Sr2ZrO3F2 (P4/nmm)

Sr2ZrO3F2 was built from Sr2TiO3F2 (P4/nmm) by replacing Ti by Zr.

Method
Our DFT code relaxed the cell in r2SCAN, with our DFT code's soft PAW datasets, plane waves to 500 eV, Gaussian smearing of 0.02 eV. That geometry also served for the hybrid HSE06 (VASP). A copy was also relaxed with PBEsol (our DFT code).

Computing times, on virtual CPUs of a shared AMD EPYC server
Method | k-points | One run
r2SCAN (our DFT code) | 6×6×2 | 52 s on 1 CPU
PBEsol (our DFT code) | 6×6×2 | 36 s on 1 CPU
HLE17 (VASP) | 6×6×2 | not given
r2SCAN (our DFT code, second run) | 6×6×2 | 32 s on 1 CPU
HISS (our DFT code) | 4×4×1 | 98 s on 1 CPU
HSE06 (VASP) | 4×4×1 | not given
One run is the wall time to compute the 16-atom cell from scratch, at fixed geometry with those k-points, plus any analysis of its bands, orbitals and charges, which differs between methods.

A machine-learned potential finds that this structure, once disturbed, distorts and gains at least 5 meV per atom.

Properties
Property | Method and value
Band gap (eV) | r2SCAN gives 4.23, HSE06 gives 5.18, PBEsol gives 3.64
Formation energy (eV/atom) | r2SCAN gives −3.729, PBEsol gives −3.488
Volume per atom (Å³) | r2SCAN gives 15.60, PBEsol gives 15.34
Harmonic-mean electron mass (m_e) | r2SCAN gives 0.547, PBEsol gives 0.521
Harmonic-mean hole mass (m_e) | r2SCAN gives 1.60, PBEsol gives 1.58
Long-wavelength refractive index | r2SCAN gives 1.76, PBEsol gives 1.83

In r2SCAN the gap is indirect; the valence edge is mainly O p.

Stability
At 0 K, r2SCAN finds a vibration that is very soft or unstable.

Structure
The crystal is tetragonal (P4/nmm). Its primitive cell in POSCAR format:
Sr2ZrO3F2
1.0
3.9121 0 0
0 3.9121 0
0 0 16.3123
O F Zr Sr
6 4 2 4
Direct
0.5 0 0.8504
0 0.5 0.1496
0 0 0.3076
0.5 0.5 0.6924
0.5 0.5 0.3076
0 0 0.6924
0 0 0
0.5 0.5 0
0.5 0 0.5537
0 0.5 0.4463
0.5 0 0.732
0 0.5 0.268
0.5 0 0.0892
0 0.5 0.9108
0.5 0 0.4022
0 0.5 0.5978

Zr has 5 O at 1.93 to 2.06 Å.